Crystal record: Pd2PtAg7 (C2/m)

This crystal was derived from Pd3Ag7 (C2/m) by replacing 33.3% of the Pd by Pt in an ordered pattern.

r2SCAN: meta-GGA DFT, gave the structure
HSE06: hybrid DFT, relaxed for itself
PBEsol: plane-wave DFT, relaxed for itself
PET-MAD-S 1.6: machine-learned potential, relaxed for itself

Computing times, on virtual CPUs of a shared AMD EPYC server
Method | k-points | One run
r2SCAN | 8×8×6 | 1.8 min on 2 CPUs
PBEsol | 8×8×6 | 1.7 min on 1 CPU
r2SCAN+SOC | 8×8×6 | 77 s on 6 CPUs
HSE06 | 8×8×6 | 58 s on 16 CPUs
PET-MAD-S 1.6 | n/a | under 1 s on 1 CPU
One run is the wall time to compute the 10-atom cell from scratch, at fixed geometry with those k-points, plus any analysis of its bands, orbitals and charges, which differs between methods.

HSE06 tends to make a metal's bands too wide and its moments too large, so a GGA is often nearer to measurement. The density of states is a broadened average over interpolated bands, and can be 20% or more from the value at the Fermi level itself.

Monoclinic, C2/m (No. 12), with a = 14.546 Å, b = 4.077 Å, c = 5.696 Å, β = 102.4°
Pt 2a (0, 0, 0)
Pd 4i (0.2003, 0, 0.601)
Ag 2c (0, 0, 1/2), 4i (0.2002, 0, 0.104), 4i (0.6015, 0, 0.303), 4i (0.4000, 0, 0.198)

At 0 K, PBEsol finds no imaginary vibration at the zone centre.

Formation energy (eV/atom): r2SCAN gives −0.055, HSE06 gives −0.080, PBEsol gives −0.024, PET-MAD-S 1.6 gives −0.034
Volume per atom (Å³): r2SCAN gives 16.49, HSE06 gives 16.75, PBEsol gives 15.96, PET-MAD-S 1.6 gives 16.59
Bulk modulus (GPa): r2SCAN gives 130, PBEsol gives 148, PET-MAD-S 1.6 gives 111
Density of states within 0.4 eV of E_F (states/eV per atom): r2SCAN gives 0.27, HSE06 gives 0.22, PBEsol gives 0.32
Shear modulus (GPa): r2SCAN gives 38, PBEsol gives 45, PET-MAD-S 1.6 gives 35
Debye temperature from elasticity (K): r2SCAN gives 239, PBEsol gives 257, PET-MAD-S 1.6 gives 227

It has no band gap in r2SCAN. It has none in HSE06 either.